Computed properties of Cd4Br5Cl3 (Pm)

Cd4Br5Cl3 was derived from CdBr2 (R-3m) by replacing 37.5% of the Br by Cl in an ordered pattern.

Structure relaxed by r2SCAN+D3(BJ) in our DFT code. Relaxed separately: the hybrid HSE06+D3(BJ) (our DFT code) and rVV10 (our DFT code).

Computing times, on virtual CPUs of a shared AMD EPYC server
Method | k-points | One run
r2SCAN+D3(BJ) (our DFT code) | 7×4×2 | 2.3 min on 1 CPU
rVV10 (our DFT code) | 7×4×2 | 69 s on 1 CPU
r2SCAN+D4 (our DFT code) | 7×4×2 | 86 s on 1 CPU
MS1 (VASP) | 7×4×2 | not given
HSE06+D3(BJ) (our DFT code) | 5×3×2 | 2.7 min on 2 CPUs
One run is the wall time to compute the 12-atom cell from scratch, at fixed geometry with those k-points, plus any analysis of its bands, orbitals and charges, which differs between methods. Semilocal runs correct the energies, forces and stresses of HSE06+D3(BJ) (our DFT code) for a coarse k-mesh, and a single run's time leaves them out.

The formation energy's elemental references include the Br2 molecule. HSE06+D3(BJ) (our DFT code): In tests on layered crystals, this functional made a layer's own lattice about 1% too small, and put the layers about 3% too close. The HSE06+D3(BJ) k-mesh is coarse, which can put its gap about 0.05 eV off.

The crystal is monoclinic, Pm (No. 6), with a = 6.797 Å, b = 3.937 Å, c = 12.521 Å, β = 99.6°. Its sites are Br 1a (0.878, 0, 0.6237), 1b (0.376, 1/2, 0.6248), 1b (0.632, 1/2, 0.3674), 1b (0.201, 1/2, 0.1302), 1b (0.789, 1/2, 0.8741); Cl 1a (0.135, 0, 0.3816), 1a (0.697, 0, 0.1150), 1a (0.294, 0, 0.8883); Cd 1a (0.995, 0, 0.0020), 1b (0.495, 1/2, 0.0020), 1b (0.005, 1/2, 0.4948), 1a (0.503, 0, 0.4962).

Band gap (eV): r2SCAN+D3(BJ) gives 3.58, HSE06+D3(BJ) gives 4.20, rVV10 gives 2.49
Formation energy (eV/atom): r2SCAN+D3(BJ) gives −1.301, HSE06+D3(BJ) gives −1.229, rVV10 gives −1.183
Volume per atom (Å³): r2SCAN+D3(BJ) gives 27.53, HSE06+D3(BJ) gives 26.73, rVV10 gives 27.96
Bulk modulus (GPa): HSE06+D3(BJ) gives 23, rVV10 gives 23

In r2SCAN+D3(BJ) the gap is nearly direct in this ordered cell; the valence edge is mainly Br p; the conduction edge is mainly Cd s.

At 0 K, r2SCAN+D3(BJ) finds no imaginary vibration at the zone centre. Its r2SCAN+D3(BJ) energy of mixing from CdBr2 and CdCl2 in the R-3m structure is +3 meV/atom.